Crystal record: Sr2AgAuCo2Si4 (C222)

Sr2AgAuCo2Si4 was modelled from SrAuCuSi2 (I-4m2) by replacing 50% of the Au by Ag in an ordered pattern, then replacing Cu by Co.

r2SCAN: meta-GGA DFT, gave the structure
HSEsol: hybrid DFT, relaxed for itself
PBEsol: plane-wave DFT, relaxed for itself

Computing times, on virtual CPUs of a shared AMD EPYC server
Method | k-points | One run
r2SCAN | 7×7×6 | 2.2 min on 2 CPUs
PBEsol | 7×7×6 | 2.5 min on 1 CPU
r2SCAN+rVV10 | 7×7×6 | 1.8 min on 2 CPUs
HSEsol | 7×7×6 | 86 s on 16 CPUs
One run is the wall time to compute the 10-atom cell from scratch, at fixed geometry with those k-points, plus any analysis of its bands, orbitals and charges, which differs between methods.

r2SCAN tends to overstate a metal's moments. HSEsol tends to make a metal's bands too wide and its moments too large, so a GGA is often nearer to measurement. HSEsol is HSE06's screened hybrid on PBEsol in place of PBE. The density of states is a broadened average over interpolated bands, and can be 20% or more from the value at the Fermi level itself. Bulk Sr2AgAuCo2Si4 was computed with parallel spins. At its relaxed geometry under PBEsol, the lower of two antiparallel starts ends within 15 meV per magnetic atom, so the true order is left open. That test may not hold for r2SCAN, which finds much larger moments.

Property | r2SCAN | HSEsol | PBEsol
Formation energy (eV/atom) | −0.347 | n/a | −0.383
Spin moment per atom (μB) | 0.31 | 0.39 | 0.22
Volume per atom (Å³) | 18.23 | 18.20 | 17.57
Bulk modulus (GPa) | n/a | n/a | 99
Density of states at E_F (states/eV per atom) | 0.39 | 0.29 | 0.66
Shear modulus (GPa) | n/a | n/a | 55

It has no band gap in r2SCAN. It has none in HSEsol either. The machine-learned potential SevenNet-l3i5 disagrees on the shear modulus, giving 32 GPa.

At 0 K, r2SCAN finds no imaginary vibration at the zone centre.

The crystal is orthorhombic (C222). Its primitive cell in POSCAR format:
Sr2AgAuCo2Si4
1.0
-5.0773 0 2.9947
-5.0773 0 -2.9947
0 -5.9954 0
Si Co Sr Ag Au
4 2 2 1 1
Direct
0.6215 0.6238 0.9974
0.1238 0.1215 0.5026
0.8762 0.8785 0.5026
0.3785 0.3762 0.9974
0.5 0 0.25
0 0.5 0.75
0 0 0.0009
0.5 0.5 0.4991
0 0.5 0.25
0.5 0 0.75